Trigonal Hf2V3Ag from first principles

This crystal was derived from Hf2V3Pt (R-3m) by replacing Pt by Ag.

Our DFT code relaxed the cell in r2SCAN, with our DFT code's soft PAW datasets, plane waves to 500 eV, Gaussian smearing of 0.1 eV. A copy was also relaxed with PBEsol (our DFT code).

Computing times, on virtual CPUs of a shared AMD EPYC server
Method | k-points | One run
r2SCAN (our DFT code) | 10×10×10 | 76 s on 1 CPU
PBEsol (our DFT code) | 10×10×10 | 49 s on 1 CPU
MS0 (VASP) | 10×10×10 | not given
revTPSS (VASP) | 10×10×10 | not given
HSE06 (our DFT code) | 8×8×8 | 48 s on 8 CPUs
HSEsol+SOC (our DFT code) | 8×8×8 | 3.4 min on 16 CPUs
PBEsol+DMFT (w2dynamics) | 10×10×10 | not given
One run is the wall time to compute the 6-atom cell from scratch, at fixed geometry with those k-points, plus any analysis of its bands, orbitals and charges, which differs between methods. DMFT's k-points and times are for primitive cells, which can have fewer atoms, and one run covers its bands and all the iterations of its loop.

The plasma energy is the unscreened one, from the bands' slopes on the Fermi surface, which was sampled on a fine grid of its own, and not on the k-mesh. It is not the plasmon's energy, which is shifted by transitions between bands. Among metals that have been measured, Drude fits to optical data mostly come within 10% of such values for simple and noble metals. They are up to about 40% lower for transition metals and their compounds, and lower still for strongly correlated ones. The mean over directions is a root mean square. Spin-orbit coupling can matter with Hf: in tests on metals with 5d elements, it lowered the plasma energy by 5% typically and 17% at most. The product ρλ of resistivity and mean free path follows from the Fermi surface alone, which was sampled on a fine grid of its own, and not on the k-mesh. It assumes one mean free path λ for all electrons, and gives neither ρ nor λ by itself. The smaller it is, the less resistivity a thin film's or wire's surfaces add. As a guide to real films it is rough: among metals that have been measured, fits to resistivity against thickness match it for some, and are larger for most, at times tenfold. The mean over directions is a harmonic one. Spin-orbit coupling can matter with Hf: in tests on W and Pt, it raised ρλ by 10 to 25%.

The crystal is trigonal (R-3m). Its primitive cell in POSCAR format:
Hf2V3Ag
1.0
2.5435 1.4685 4.4683
-2.5435 1.4685 4.4683
0 -2.937 4.4683
V Hf Ag
3 2 1
Direct
0 0 0.5
0.5 0 0
0 0.5 0
0.3759 0.3759 0.3759
0.6241 0.6241 0.6241
0 0 0

Property | Method and value
Formation energy (eV/atom) | r2SCAN gives 0.070, PBEsol gives 0.035
Volume per atom (Å³) | r2SCAN gives 16.69, PBEsol gives 16.28
Drude plasma energy (mean over directions), in eV | r2SCAN gives 3.44, PBEsol gives 3.51
Resistivity times mean free path, ρλ (mean over directions), in 10⁻¹⁶ Ω m² | r2SCAN gives 11.9, PBEsol gives 11.3

It has no band gap in r2SCAN, and the states at the Fermi level are mainly V d and Hf d. It has none in HSE06 or HSEsol+SOC either. Dynamical mean-field theory (PBEsol+DMFT in w2dynamics; U = 4.9 eV and J = 0.64 eV on V d) describes the paramagnet at 600 K. Such results depend on U and J. The paramagnet is a Fermi liquid. It has a mass enhancement of 1.3 and no large unscreened d moment.

At 0 K, r2SCAN finds no imaginary vibration in a supercell of 48 atoms. In r2SCAN it is unstable against its elements.